Relaxed structures: AgAlTe2

In AgAlTe2, every Ag atom was replaced by Cu, In or Au. Each began in the structure of AgAlTe2, and the atoms and the lattice relaxed within its symmetry.

AuAlTe2 (R-3m), held on the lattice of AgAlTe2, relaxed in PBE (VASP):
{"group": "R-3m", "cell": {"a": 4.09, "c": 20.76}, "sites": [["Al", "3a", 0, 0, 0], ["Au", "3b", 0, 0, 0.5], ["Te", "6c", 0, 0, 0.2536]]}
